Relaxed structures: ScCu2Ga

In ScCu2Ga, every Cu atom was replaced by Ru or Au. Each began in the structure of ScCu2Ga, and the atoms and the lattice relaxed within its symmetry.

ScCu2Ga (Fm-3m), relaxed in BEEF-vdW (VASP):
{"group": "Fm-3m", "cell": {"a": 6.227}, "sites": [["Cu", "8c", 0.25, 0.25, 0.25], ["Ga", "4b", 0, 0, 0.5], ["Sc", "4a", 0, 0, 0]]}

ScRu2Ga (Fm-3m), relaxed in r2SCAN (our DFT code):
{"group": "Fm-3m", "cell": {"a": 6.185}, "sites": [["Ga", "4b", 0, 0, 0.5], ["Ru", "8c", 0.25, 0.25, 0.25], ["Sc", "4a", 0, 0, 0]]}

ScRu2Ga (Fm-3m), relaxed in PBEsol (our DFT code):
{"group": "Fm-3m", "cell": {"a": 6.149}, "sites": [["Ga", "4b", 0, 0, 0.5], ["Ru", "8c", 0.25, 0.25, 0.25], ["Sc", "4a", 0, 0, 0]]}

ScRu2Ga (Fm-3m), relaxed in BEEF-vdW (VASP):
{"group": "Fm-3m", "cell": {"a": 6.251}, "sites": [["Ga", "4b", 0, 0, 0.5], ["Ru", "8c", 0.25, 0.25, 0.25], ["Sc", "4a", 0, 0, 0]]}

ScAu2Ga (Fm-3m), relaxed in PBEsol (our DFT code):
{"group": "Fm-3m", "cell": {"a": 6.52}, "sites": [["Au", "8c", 0.25, 0.25, 0.25], ["Ga", "4b", 0, 0, 0.5], ["Sc", "4a", 0, 0, 0]]}

ScAu2Ga (Fm-3m), relaxed in BEEF-vdW (VASP):
{"group": "Fm-3m", "cell": {"a": 6.673}, "sites": [["Au", "8c", 0.25, 0.25, 0.25], ["Ga", "4b", 0, 0, 0.5], ["Sc", "4a", 0, 0, 0]]}

ScRu2Ga (Fm-3m), held on the lattice of ScCu2Ga, relaxed in r2SCAN (our DFT code):
{"group": "Fm-3m", "cell": {"a": 6.132}, "sites": [["Ga", "4b", 0, 0, 0.5], ["Ru", "8c", 0.25, 0.25, 0.25], ["Sc", "4a", 0, 0, 0]]}

ScRu2Ga (Fm-3m), held on the lattice of ScCu2Ga, relaxed in PBEsol (our DFT code):
{"group": "Fm-3m", "cell": {"a": 6.096}, "sites": [["Ga", "4b", 0, 0, 0.5], ["Ru", "8c", 0.25, 0.25, 0.25], ["Sc", "4a", 0, 0, 0]]}

ScRu2Ga (Fm-3m), held on the lattice of ScCu2Ga, relaxed in BEEF-vdW (VASP):
{"group": "Fm-3m", "cell": {"a": 6.226}, "sites": [["Ga", "4b", 0, 0, 0.5], ["Ru", "8c", 0.25, 0.25, 0.25], ["Sc", "4a", 0, 0, 0]]}
